Relaxed structures: TiPtAl2

In TiPtAl2, every Ti atom was replaced by Zr, Nb, Hf or Ta. Each began in the structure of TiPtAl2, and the atoms and the lattice relaxed within its symmetry.

HfPtAl2 (Pmc21), held on the lattice of TiPtAl2, relaxed in PBEsol (VASP):
{"group": "Pmc2_1", "cell": {"a": 4.483, "b": 5.501, "c": 4.891}, "sites": [["Al", "2a", 0, 0.3811, 0.0867], ["Al", "2b", 0.5, 0.1591, 0.9231], ["Hf", "2a", 0, 0.1192, 0.5796], ["Pt", "2b", 0.5, 0.366, 0.4106]]}
